Relaxed structures: PdSi

A uniaxial stress strained PdSi along [010]. Positive strain is tensile. The atoms and the rest of the lattice relaxed, so that the only stress is the imposed one.

PdSi (Pnma), +0.75% uniaxial strain along [010], relaxed in r2SCAN (VASP):
{"group": "Pnma", "cell": {"a": 5.565, "b": 3.491, "c": 6.106}, "sites": [["Pd", "4c", 0.0026, 0.25, 0.809], ["Si", "4c", 0.1755, 0.25, 0.426]]}

PdSi (Pnma), +0.75% uniaxial strain along [010], relaxed in PBEsol (VASP):
{"group": "Pnma", "cell": {"a": 5.535, "b": 3.478, "c": 6.054}, "sites": [["Pd", "4c", 0.0052, 0.25, 0.8106], ["Si", "4c", 0.176, 0.25, 0.4241]]}

PdSi (Pnma), +1.5% uniaxial strain along [010], relaxed in r2SCAN (VASP):
{"group": "Pnma", "cell": {"a": 5.556, "b": 3.517, "c": 6.084}, "sites": [["Pd", "4c", 0.0025, 0.25, 0.8091], ["Si", "4c", 0.1754, 0.25, 0.4248]]}

PdSi (Pnma), +1.5% uniaxial strain along [010], relaxed in PBEsol (VASP):
{"group": "Pnma", "cell": {"a": 5.524, "b": 3.503, "c": 6.032}, "sites": [["Pd", "4c", 0.0052, 0.25, 0.8108], ["Si", "4c", 0.1759, 0.25, 0.4227]]}

PdSi (Pnma), +2.25% uniaxial strain along [010], relaxed in r2SCAN (VASP):
{"group": "Pnma", "cell": {"a": 5.547, "b": 3.543, "c": 6.062}, "sites": [["Pd", "4c", 0.0025, 0.25, 0.8091], ["Si", "4c", 0.1754, 0.25, 0.4235]]}

PdSi (Pnma), +2.25% uniaxial strain along [010], relaxed in PBEsol (VASP):
{"group": "Pnma", "cell": {"a": 5.514, "b": 3.529, "c": 6.009}, "sites": [["Pd", "4c", 0.0052, 0.25, 0.8109], ["Si", "4c", 0.1759, 0.25, 0.4213]]}

PdSi (Pnma), +2.25% uniaxial strain along [010], other dimensions held, relaxed in r2SCAN (VASP):
{"group": "Pnma", "cell": {"a": 5.575, "b": 3.543, "c": 6.128}, "sites": [["Pd", "4c", 0.0014, 0.25, 0.8083], ["Si", "4c", 0.1764, 0.25, 0.4247]]}

PdSi (Pnma), +2.25% uniaxial strain along [010], other dimensions held, relaxed in PBEsol (VASP):
{"group": "Pnma", "cell": {"a": 5.546, "b": 3.529, "c": 6.077}, "sites": [["Pd", "4c", 0.0041, 0.25, 0.81], ["Si", "4c", 0.177, 0.25, 0.4226]]}
